Relaxed structures from a DFT study of interstitial Ag in WS2 (P63/mmc)

They can include metastable forms and reference structures, such as a clean host or a free molecule. Learned potentials proposed many of the starting structures, and made any amorphous part.

A periodic cell (AgS36W18, charge -1), relaxed in HSE06:
55
Lattice="9.5115 0 0 4.7557 8.2372 0 0 0 12.4942" pbc="T T T"
S 1.61 0.931 1.727
S 4.763 0.936 1.696
S 7.911 0.924 1.732
S 3.194 3.661 1.701
S 6.323 3.657 1.707
S 9.511 3.657 1.69
S 4.753 6.398 1.725
S 7.921 6.411 1.696
S 11.095 6.41 1.698
W 7.917 4.565 3.238
W 11.1 4.557 3.236
W 9.497 7.34 3.24
W 3.19 1.84 3.272
W 6.329 1.834 3.277
W 9.511 1.836 3.261
W 4.753 4.583 3.282
W 6.339 7.326 3.264
W 12.676 7.321 3.269
S 1.59 0.926 4.81
S 4.759 0.913 4.811
S 7.931 0.921 4.816
S 3.175 3.671 4.811
S 6.339 3.669 4.808
S 9.513 3.674 4.783
S 4.759 6.422 4.82
S 7.937 6.4 4.786
S 11.074 6.396 4.785
S 3.193 1.841 7.703
S 6.33 1.837 7.701
S 9.508 1.815 7.667
S 4.754 4.564 7.704
S 7.928 4.569 7.681
S 11.091 4.566 7.677
S 6.336 7.316 7.672
S 9.507 7.324 7.677
S 12.677 7.311 7.677
W 1.591 0.916 9.219
W 4.77 0.897 9.248
W 7.928 0.912 9.223
W 6.35 3.672 9.249
W 9.514 3.653 9.206
W 4.756 6.401 9.226
W 7.938 6.404 9.211
W 11.076 6.397 9.214
W 3.167 3.68 9.252
S 3.172 1.828 10.79
S 6.346 1.827 10.791
S 9.515 1.838 10.764
S 4.755 4.581 10.797
S 7.944 4.58 10.781
S 11.073 4.576 10.787
S 6.356 7.314 10.756
S 9.504 7.301 10.792
S 12.655 7.306 10.758
Ag 14.259 8.234 12.492

A periodic cell (AgS36W18, charge +1), relaxed in DD-RSH-CAM:
55
Lattice="9.5115 0 0 4.7557 8.2372 0 0 0 12.4942" pbc="T T T"
Ag 14.255 8.23 0
S 1.606 0.933 1.73
S 4.758 0.928 1.681
S 7.903 0.939 1.734
S 3.178 3.664 1.681
S 6.338 3.664 1.682
S 9.512 3.66 1.677
S 4.759 6.379 1.735
S 7.921 6.416 1.676
S 11.105 6.416 1.675
W 3.186 1.842 3.244
W 6.32 1.843 3.248
W 4.754 4.555 3.248
W 7.924 4.578 3.224
W 11.096 4.578 3.222
W 9.51 7.325 3.221
W 9.51 1.843 3.257
W 6.349 7.318 3.256
W 12.671 7.318 3.255
S 1.596 0.925 4.79
S 4.755 0.913 4.786
S 7.918 0.924 4.792
S 3.164 3.667 4.787
S 6.351 3.67 4.79
S 9.514 3.679 4.778
S 4.756 6.401 4.792
S 7.94 6.406 4.777
S 11.086 6.405 4.776
S 3.182 1.833 7.711
S 6.327 1.832 7.71
S 9.511 1.837 7.696
S 4.753 4.559 7.71
S 7.916 4.567 7.699
S 11.102 4.57 7.701
S 6.349 7.313 7.696
S 9.511 7.324 7.701
S 12.671 7.312 7.697
W 1.597 0.919 9.232
W 7.919 0.92 9.231
W 9.514 3.681 9.24
W 4.758 6.394 9.231
W 7.946 6.395 9.241
W 11.08 6.395 9.243
W 4.757 0.912 9.266
W 3.171 3.66 9.266
W 6.342 3.659 9.264
S 3.163 1.822 10.812
S 6.346 1.821 10.811
S 9.51 1.856 10.754
S 4.755 4.578 10.811
S 7.929 4.573 10.806
S 11.089 4.573 10.807
S 6.363 7.301 10.755
S 9.509 7.31 10.807
S 12.66 7.304 10.754

A periodic cell (AgS36W18, net moment 1 μB), relaxed in DD-RSH-CAM:
55
Lattice="9.5115 0 0 4.7557 8.2372 0 0 0 12.4942" pbc="T T T"
S 1.61 0.933 1.727
S 4.76 0.931 1.686
S 7.906 0.932 1.731
S 3.184 3.663 1.688
S 6.331 3.661 1.69
S 9.511 3.659 1.679
S 4.756 6.388 1.728
S 7.921 6.413 1.681
S 11.1 6.413 1.682
W 7.921 4.573 3.227
W 11.099 4.569 3.226
W 9.505 7.331 3.227
W 3.19 1.843 3.257
W 6.325 1.84 3.262
W 9.511 1.84 3.257
W 4.754 4.567 3.264
W 6.346 7.322 3.257
W 12.673 7.32 3.259
S 1.593 0.925 4.798
S 4.757 0.912 4.797
S 7.924 0.923 4.801
S 3.168 3.67 4.798
S 6.346 3.67 4.798
S 9.513 3.677 4.779
S 4.757 6.41 4.803
S 7.938 6.403 4.78
S 11.081 6.401 4.779
S 3.187 1.837 7.709
S 6.329 1.834 7.707
S 9.51 1.827 7.685
S 4.754 4.561 7.709
S 7.921 4.567 7.69
S 11.098 4.567 7.69
S 6.343 7.315 7.686
S 9.509 7.325 7.691
S 12.674 7.312 7.689
W 1.594 0.917 9.229
W 7.921 0.915 9.23
W 9.513 3.67 9.224
W 4.756 6.397 9.231
W 7.942 6.397 9.226
W 11.077 6.394 9.229
W 4.762 0.906 9.261
W 3.168 3.668 9.262
W 6.346 3.664 9.26
S 3.167 1.825 10.806
S 6.347 1.824 10.806
S 9.512 1.849 10.761
S 4.755 4.579 10.808
S 7.936 4.576 10.798
S 11.082 4.574 10.8
S 6.361 7.307 10.757
S 9.507 7.306 10.802
S 12.656 7.304 10.758
Ag 14.259 8.233 12.492

A periodic cell (AgS36W18, charge -1), relaxed in DD-RSH-CAM:
55
Lattice="9.5115 0 0 4.7557 8.2372 0 0 0 12.4942" pbc="T T T"
Ag 14.257 8.233 -0.001
S 1.612 0.932 1.724
S 4.762 0.935 1.69
S 7.908 0.926 1.729
S 3.192 3.661 1.695
S 6.324 3.657 1.7
S 9.511 3.658 1.683
S 4.753 6.395 1.722
S 7.921 6.41 1.688
S 11.095 6.41 1.69
W 7.918 4.567 3.233
W 11.102 4.559 3.231
W 9.499 7.34 3.235
W 3.194 1.843 3.271
W 6.328 1.836 3.276
W 9.513 1.838 3.258
W 4.754 4.581 3.281
W 6.342 7.326 3.26
W 12.677 7.322 3.264
S 1.59 0.925 4.807
S 4.758 0.912 4.81
S 7.931 0.921 4.813
S 3.173 3.671 4.811
S 6.34 3.669 4.808
S 9.512 3.674 4.782
S 4.759 6.422 4.816
S 7.937 6.4 4.785
S 11.075 6.397 4.784
S 3.193 1.841 7.704
S 6.33 1.838 7.702
S 9.509 1.816 7.671
S 4.755 4.563 7.706
S 7.927 4.568 7.681
S 11.093 4.566 7.677
S 6.337 7.316 7.675
S 9.508 7.325 7.677
S 12.677 7.312 7.679
W 1.59 0.915 9.223
W 7.925 0.911 9.227
W 9.513 3.656 9.208
W 4.754 6.399 9.229
W 7.939 6.401 9.213
W 11.073 6.395 9.216
W 4.768 0.897 9.253
W 3.165 3.678 9.256
W 6.349 3.671 9.254
S 3.172 1.828 10.797
S 6.347 1.827 10.8
S 9.515 1.84 10.767
S 4.756 4.58 10.805
S 7.943 4.58 10.788
S 11.075 4.577 10.793
S 6.358 7.313 10.759
S 9.505 7.302 10.798
S 12.654 7.305 10.761
